Relaxed structures: Zr3Ti2VC6

Films of Zr3Ti2VC6 with (010) faces were cut to different thicknesses. Each has the bulk's composition, and bare surfaces. Indices refer to the conventional cell of the ordered crystal (C2/m). On the hexagonal axes of the simpler crystal in which Ti and V aren't told apart, (010) is of the type {11-20}. The in-plane lattice was held at the bulk's, and all atoms relaxed.

The (010) surface of Zr3Ti2VC6 (C2/m), 4.8 Å film, relaxed in PBE (Quantum ESPRESSO):
12
Lattice="5.4959 0.0004 0 -1.8491 5.1993 0 0 0 16.1955" pbc="T T F"
Zr -0.925 2.6 6.535
C 1.071 1.33 6.567
C 2.576 3.87 6.567
Ti 2.748 0 6.716
Zr 0 0 8.098
C 3.617 1.342 8.098
V 1.823 2.6 8.098
C 0.03 3.857 8.098
Ti 2.748 0 9.48
C 1.071 1.33 9.629
C 2.576 3.87 9.629
Zr -0.925 2.6 9.661

The (010) surface of Zr3Ti2VC6 (C2/m), 9.6 Å film, relaxed in PBE (Quantum ESPRESSO):
24
Lattice="5.4959 0.0004 0 -1.8491 5.1993 0 0 0 20.9784" pbc="T T F"
Zr -0.925 2.6 6.519
C 1.074 1.332 6.6
C 2.573 3.868 6.6
Ti 2.748 0 6.756
V 1.823 2.6 7.913
C 3.604 1.326 8.007
C 0.042 3.874 8.007
Zr 0 0 8.064
C 0.994 1.316 9.721
Zr -0.925 2.6 9.698
C 2.653 3.884 9.721
Ti 2.748 0 9.805
Ti 1.823 2.6 11.173
Zr 0 0 11.28
C 3.577 1.284 11.258
C 0.07 3.916 11.258
Zr -0.925 2.6 12.914
C 0.967 1.274 12.971
C 2.68 3.926 12.971
V 2.748 0 13.065
Ti 1.823 2.6 14.222
C 3.497 1.268 14.379
C 0.149 3.932 14.379
Zr 0 0 14.46

The (010) surface of Zr3Ti2VC6 (C2/m), 14.3 Å film, relaxed in PBE (Quantum ESPRESSO):
36
Lattice="5.4959 0.0004 0 -1.8491 5.1993 0 0 0 25.7613" pbc="T T F"
Zr -0.925 2.6 6.527
C 1.077 1.335 6.584
C 2.57 3.865 6.584
Ti 2.748 0 6.752
V 1.823 2.6 7.939
C 3.603 1.323 8.02
C 0.044 3.877 8.02
Zr 0 0 8.072
C 0.998 1.322 9.693
Zr -0.925 2.6 9.704
C 2.649 3.877 9.693
Ti 2.748 0 9.766
Zr 0 0 11.286
C 3.566 1.258 11.294
Ti 1.823 2.6 11.272
C 0.081 3.942 11.294
V 2.748 0 12.881
C 1.012 1.312 12.881
Zr -0.925 2.6 12.881
C 2.635 3.887 12.881
Zr 0 0 14.475
C 3.566 1.258 14.467
Ti 1.823 2.6 14.489
C 0.081 3.942 14.467
Ti 2.748 0 15.995
C 0.998 1.322 16.069
Zr -0.925 2.6 16.057
C 2.649 3.877 16.069
Zr 0 0 17.689
C 3.603 1.323 17.742
C 0.044 3.877 17.742
V 1.823 2.6 17.822
Ti 2.748 0 19.009
C 1.077 1.335 19.177
Zr -0.925 2.6 19.234
C 2.57 3.865 19.177
